Relaxed structures: Pb3Sn2S4Se

Films of Pb3Sn2S4Se with (11-20) faces were cut to different thicknesses. Each has the bulk's composition, and bare surfaces. The in-plane lattice was held at the bulk's, and all atoms relaxed.

The (11-20) surface of Pb3Sn2S4Se (R3m), 4.2 Å film, relaxed in PBE (VASP):
20
Lattice="17.4686 0.0006 0 -1.0262 7.2603 0 0 0 15.1167" pbc="T T F"
Pb 13.809 0.685 6.491
Pb 6.544 2.292 6.525
Pb 16.917 3.749 6.48
Sn 9.763 5.05 6.532
Sn 2.474 6.74 6.521
Se 7.825 7.196 6.736
S 11.855 2.703 6.932
S 4.594 4.306 6.907
S 1.673 1.481 6.96
S 14.978 5.732 6.964
S 5.107 0.676 8.21
S 15.491 2.101 8.152
S 1.16 5.111 8.157
S 11.342 6.334 8.185
Se 8.338 3.566 8.381
Pb 17.43 0.119 8.637
Sn 10.276 1.42 8.585
Sn 2.987 3.109 8.596
Pb 13.296 4.315 8.625
Pb 6.031 5.923 8.592

The (11-20) surface of Pb3Sn2S4Se (R3m), 6.4 Å film, relaxed in PBE (VASP):
30
Lattice="17.4686 0.0006 0 -1.0262 7.2603 0 0 0 17.2334" pbc="T T F"
Pb 6.432 2.308 6.55
Se 7.922 7.134 6.522
Pb 13.75 0.861 6.61
Pb 16.847 3.826 6.616
Sn 9.64 5.251 6.618
S 15.08 5.642 6.603
Sn 2.353 6.765 6.643
S 1.768 1.311 6.661
S 11.955 2.659 6.688
S 4.688 4.149 6.687
Pb 17.446 0.008 8.617
S 5.037 0.731 8.617
Sn 10.402 1.454 8.617
S 15.434 2.191 8.617
Sn 3.107 2.932 8.617
Se 8.245 3.586 8.617
Pb 13.344 4.368 8.617
S 1.092 5.14 8.617
Pb 6.077 5.807 8.617
S 11.275 6.514 8.617
S 11.955 2.659 10.546
S 4.688 4.149 10.547
Pb 13.75 0.861 10.623
S 1.768 1.311 10.573
Pb 16.847 3.826 10.618
Sn 9.64 5.251 10.615
S 15.08 5.642 10.631
Sn 2.353 6.765 10.591
Pb 6.432 2.308 10.684
Se 7.922 7.134 10.712

The (11-20) surface of Pb3Sn2S4Se (R3m), 8.5 Å film, relaxed in PBE (VASP):
40
Lattice="17.4686 0.0006 0 -1.0262 7.2603 0 0 0 19.3501" pbc="T T F"
Pb 6.475 2.297 6.338
Pb 13.818 0.766 6.406
Pb 16.865 3.741 6.381
Sn 9.755 5.14 6.432
Sn 2.44 6.741 6.456
Se 7.835 7.206 6.52
S 11.882 2.754 6.713
S 4.572 4.277 6.698
S 14.979 5.732 6.75
S 1.67 1.434 6.757
S 5.124 0.711 8.144
S 1.117 5.062 8.081
S 11.35 6.421 8.129
S 15.493 2.114 8.17
Se 8.285 3.552 8.213
Sn 10.318 1.425 8.376
Sn 3.038 3.01 8.413
Pb 6.075 5.874 8.423
Pb 0.008 0.023 8.507
Pb 13.325 4.329 8.481
Pb -0.505 3.653 10.843
Pb 13.839 0.699 10.869
Pb 6.588 2.244 10.927
Sn 2.525 6.64 10.937
Sn 9.805 5.055 10.974
Se 7.772 7.183 11.138
S 11.863 2.791 11.221
S 4.611 4.341 11.206
S 14.98 5.744 11.18
S 1.63 1.431 11.269
S 15.492 2.102 12.6
S 1.157 5.064 12.593
S 11.369 6.384 12.637
S 5.085 0.647 12.652
Se 8.348 3.576 12.83
Sn 10.268 1.51 12.918
Sn 2.953 3.111 12.895
Pb 13.305 4.396 12.944
Pb 17.378 0.111 12.97
Pb 5.962 5.927 13.012
